Tetragonal AgCuTeO4 from first principles

AgCuTeO4 was modelled from AgCuSO4 (I-4) by replacing S by Te.

r2SCAN: meta-GGA DFT (VASP), gave the structure
PBEsol: plane-wave DFT (VASP), relaxed for itself
MACE-MPA-0: machine-learned potential, relaxed for itself
rVV10: plane-wave DFT (our DFT code), relaxed for itself

Computing times, on virtual CPUs of a shared AMD EPYC server
Method | k-points | One run
r2SCAN (VASP) | 9×9×9 | not given
PBEsol (VASP) | 9×9×9 | not given
rVV10 (our DFT code) | 9×9×9 | 30 s on 1 CPU
mBEEF (VASP) | 9×9×9 | not given
SCAN (GPAW) | 9×9×9 | not given
HSE06 (our DFT code) | 5×5×5 | 40 s on 2 CPUs
HSEsol (our DFT code) | 5×5×5 | 40 s on 2 CPUs
MACE-MPA-0 | n/a | under 1 s on 1 CPU
One run is the wall time to compute the 7-atom cell from scratch, at fixed geometry with those k-points, plus any analysis of its bands, orbitals and charges, which differs between methods.

Optical values are for the mean permittivity over polarisations, from direct transitions, broadened by 0.1 eV or more, and lack excitons, local fields and phonons. They have a k-mesh of their own (16×16×16), which can leave them a few per cent off. Free electrons have Gaussian fillings of 0.2 eV here, and an assumed damping of 0.1 eV. In tests on transparent crystals, the index at 589 nm was typically 11% too high in PBEsol and 6% too high in r2SCAN. In tests on known metals, the reflectance of orange or red light was typically 5 points off, but up to 30 in coloured ones such as copper and gold. In tests on known crystals, the index and extinction at 193 nm were typically 0.1 off, and at times 0.6.

Formation energy (eV/atom): r2SCAN gives −0.611, PBEsol gives −0.539, MACE-MPA-0 gives −0.694, rVV10 gives −0.586
Volume per atom (Å³): r2SCAN gives 15.02, PBEsol gives 14.63, MACE-MPA-0 gives 16.62, rVV10 gives 15.41
Reflectance at 589 nm (%): r2SCAN gives 10.0, PBEsol gives 15.1
Refractive index at 589 nm: r2SCAN gives 1.74, PBEsol gives 1.82
Extinction coefficient at 193 nm: r2SCAN gives 0.84, PBEsol gives 1.05
Bulk modulus (GPa): rVV10 gives 47
Shear modulus (GPa): rVV10 gives 8
Debye temperature from elasticity (K): rVV10 gives 167

It has no band gap in r2SCAN.

At 0 K, rVV10 finds no imaginary vibration at the zone centre, though MACE-MPA-0 finds it unstable, with imaginary vibration at the zone centre (down to 29i cm⁻¹).

The crystal is tetragonal (I-4). Its primitive cell in POSCAR format:
AgCuTeO4
1.0
-2.9724 2.9724 2.9743
2.9724 -2.9724 2.9743
2.9724 2.9724 -2.9743
O Te Cu Ag
4 1 1 1
Direct
0.8653 0.4196 0.1369
0.2715 0.1347 0.5543
0.2828 0.7285 0.8631
0.5804 0.7172 0.4457
0.25 0.75 0.5
0.5 0.5 0
0 0 0

Cu has 4 O at 2.01 Å; Ag has 4 O at 2.44 Å; Te has 4 O at 1.86 Å.